Trigonal Co3PtNi3 from first principles

The starting structure is that of Ni (Fm-3m), with 1/7 of the Ni replaced by Pt and 3/7 of the Ni replaced by Co in one ordered arrangement.

How was it computed?
VASP relaxed the cell in PBEsol, with PBE PAW potentials (Co, Ni, Pt), a 450 eV cutoff, Gaussian smearing of 0.1 eV. A copy was also relaxed with the machine-learned potential PET-OMat-S.

Computing times, on virtual CPUs of a shared server
Method | k-points | One run
PBEsol (VASP) | 17×17×17 | 6.7 min on 16 CPUs
PET-OMat-S | n/a | under 1 s on 1 CPU
One run is the wall time to compute the 7-atom cell from scratch, at fixed geometry with those k-points, plus any analysis of its bands, orbitals and charges, which differs between methods.

The density of states is a broadened average over interpolated bands, and can be 20% or more from the value at the Fermi level itself. The spins were started parallel, and another order may lie lower. The k-mesh alone can make changes of about 3% in the density of states, so its trend here is hardly resolved.

What does the calculation predict?
Property | PBEsol | PET-OMat-S
Formation energy (eV/atom) | 0.050 | 0.038
Spin moment per atom (μB) | 1.01 | n/a
Volume per atom (Å³) | 11.30 | 11.76
Bulk modulus (GPa) | n/a | 207
Density of states at E_F (states/eV per atom) | 1.27 | n/a

It has no band gap in PBEsol, and the states at the Fermi level are mainly Ni d and Co d.

What is known of its stability?
At 0 K, PET-OMat-S finds no imaginary vibration at the zone centre. In PBEsol it is unstable against its elements.

Where are the atoms?
The crystal is trigonal (R3m). Its primitive cell in POSCAR format:
Co3PtNi3
1.0
0 -1.2704 -2.2004
0 -2.5408 0
-14.1486 1.2704 0.7335
Co Ni Pt
3 3 1
Direct
0.8548 0.8548 0.5644
0.1421 0.1421 0.4263
0.4295 0.4295 0.2885
0.004 0.004 0.012
0.5672 0.5672 0.7014
0.7168 0.7168 0.1503
0.2857 0.2857 0.8571